Relaxed structures: Ag3Zn7

The amount of Sn in Ag3Zn7 was varied, by putting it in place of one Zn atom (site 6 of 7) in cells of 30 and 10 atoms. In each cell the atoms and the lattice relaxed.

Sn substituting for Zn (site 6 of 7) in Ag3Zn7 (P3m1), 4.76% Sn, relaxed in PBE (VASP):
{"group": "P31m", "cell": {"a": 5.067, "c": 22.068}, "sites": [["Ag", "1a", 0, 0, 0.2482], ["Ag", "1a", 0, 0, 0.8595], ["Ag", "2b", "1/3", "2/3", 0.2495], ["Ag", "2b", "1/3", "2/3", 0.8605], ["Ag", "3c", 0, 0.3389, 0.7511], ["Sn", "1a", 0, 0, 0.6413], ["Zn", "1a", 0, 0, 0.0546], ["Zn", "1a", 0, 0, 0.4476], ["Zn", "2b", "1/3", "2/3", 0.0543], ["Zn", "2b", "1/3", "2/3", 0.4418], ["Zn", "2b", "1/3", "2/3", 0.6462], ["Zn", "3c", 0, 0.326, 0.3484], ["Zn", "3c", 0, 0.3322, 0.9593], ["Zn", "3c", 0, 0.3352, 0.1492], ["Zn", "3c", 0, 0.3668, 0.5399]]}

Sn substituting for Zn (site 6 of 7) in Ag3Zn7 (P3m1), 14.3% Sn, relaxed in PBE (VASP):
10
Lattice="3.0204 0 0 -1.5102 2.6158 0 0 0 22.0967" pbc="T T T"
Zn 0 1.744 1.256
Zn 1.51 0.872 3.296
Ag 0 1.744 5.457
Zn 1.51 0.872 7.611
Zn 0 1.744 9.652
Zn 1.51 0.872 11.691
Sn 0 1.744 14.196
Ag 1.51 0.872 16.843
Ag 0 1.744 19.179
Zn 1.51 0.872 21.302
